Relaxed structures: In2PSb

One point defect at a time was put into In2PSb: In vacancy (next to 1 P and 3 Sb); Sb vacancy (site 1 of 2). The perfect cell has 32 atoms. Its lattice was held, and the atoms relaxed.

In2PSb (R3m), relaxed in PBEsol (VASP):
{"group": "R3m", "cell": {"a": 4.384, "c": 43.057}, "sites": [["In", "3a", 0, 0, 0], ["In", "3a", 0, 0, 0.2574], ["In", "3a", 0, 0, 0.4997], ["In", "3a", 0, 0, 0.7425], ["P", "3a", 0, 0, 0.6836], ["P", "3a", 0, 0, 0.9405], ["Sb", "3a", 0, 0, 0.1917], ["Sb", "3a", 0, 0, 0.4347]]}

A neutral In vacancy (next to 1 P and 3 Sb) in In2PSb (R3m), 32-atom cell, spin-polarized, relaxed in PBEsol (VASP):
{"group": "R3m", "cell": {"a": 8.768, "c": 43.057}, "sites": [["In", "3a", 0, 0, 0.0014], ["In", "3a", 0, 0, 0.257], ["In", "3a", 0, 0, 0.5], ["In", "9b", 0.0001, 0.5, 0.2577], ["In", "9b", 0.0015, 0.5007, 0.4949], ["In", "9b", 0.0144, 0.5072, 0.7447], ["In", "9b", 0.1721, 0.3441, 0.3356], ["P", "3a", 0, 0, 0.6906], ["P", "3a", 0, 0, 0.9415], ["P", "9b", 0.1668, 0.3335, 0.275], ["P", "9b", 0.1671, 0.3342, 0.0183], ["Sb", "3a", 0, 0, 0.1891], ["Sb", "3a", 0, 0, 0.4348], ["Sb", "9b", 0.0677, 0.5338, 0.4301], ["Sb", "9b", 0.1698, 0.3397, 0.5247]]}

A neutral Sb vacancy (site 1 of 2) in In2PSb (R3m), 32-atom cell, spin-polarized, relaxed in PBEsol (VASP):
{"group": "R3m", "cell": {"a": 8.768, "c": 43.057}, "sites": [["In", "3a", 0, 0, 0.2625], ["In", "3a", 0, 0, 0.504], ["In", "3a", 0, 0, 0.7445], ["In", "3a", 0, 0, 0.999], ["In", "9b", 0.0024, 0.5012, 0.7424], ["In", "9b", 0.1671, 0.3342, 0.3323], ["In", "9b", 0.1696, 0.3392, 0.5861], ["In", "9b", 0.2083, 0.4166, 0.838], ["P", "3a", 0, 0, 0.6841], ["P", "3a", 0, 0, 0.9398], ["P", "9b", 0.1669, 0.3338, 0.0165], ["P", "9b", 0.1687, 0.3375, 0.272], ["Sb", "3a", 0, 0, 0.437], ["Sb", "9b", 0.1686, 0.3371, 0.7712], ["Sb", "9b", 0.1777, 0.3555, 0.5206]]}
